ZrTa2Au (Ama2)

ZrTa2Au was built from Zr3Au (Pm-3n) by replacing 66.7% of the Zr by Ta in an ordered pattern.

VASP relaxed the cell in PBEsol, with PBE PAW potentials (Zr_sv, Ta_pv, Au), a 450 eV cutoff, Gaussian smearing of 0.1 eV. A copy was also relaxed with the machine-learned potential PET-MAD-S 1.6.

Computing times, on virtual CPUs of a shared server
Method | k-points | One run
PBEsol (VASP) | 7×7×7 | not given
r2SCAN (Quantum ESPRESSO) | 7×7×7 | 5.5 min on 12 CPUs
PET-MAD-S 1.6 | n/a | under 1 s on 1 CPU
One run is the wall time to compute the 8-atom cell from scratch, at fixed geometry with those k-points, plus any analysis of its bands, orbitals and charges, which differs between methods.

The density of states is a broadened average over interpolated bands, and can be 20% or more from the value at the Fermi level itself.

data_ZrTa2Au
_symmetry_space_group_name_H-M 'Ama2'
_symmetry_Int_Tables_number 40
_cell_length_a 5.258
_cell_length_b 7.499
_cell_length_c 7.397
_cell_angle_alpha 90
_cell_angle_beta 90
_cell_angle_gamma 90
loop_
_atom_site_label
_atom_site_fract_x
_atom_site_fract_y
_atom_site_fract_z
Ta1 0 0 0.0107
Ta2 0.25 0.1183 0.3672
Zr1 0.25 0.3715 0.1221
Au1 0.25 0.2425 0.7501

At 0 K, PET-MAD-S 1.6 finds no imaginary vibration in a supercell of 64 atoms. Its PBEsol energy of mixing from Zr3Au and Ta3Au in the Pm-3n structure is +6 meV/atom.

Method | Formation energy (eV/atom) | Volume per atom (Å³) | Bulk modulus (GPa) | Density of states within 0.4 eV of E_F (states/eV per atom)
PBEsol | −0.173 | 18.23 | n/a | 0.79
PET-MAD-S 1.6 | −0.129 | 18.66 | 146 | n/a

It has no band gap in PBEsol, and the states at the Fermi level are mainly Ta d. The force field EAM disagrees on the volume per atom, giving 20.07 Å³.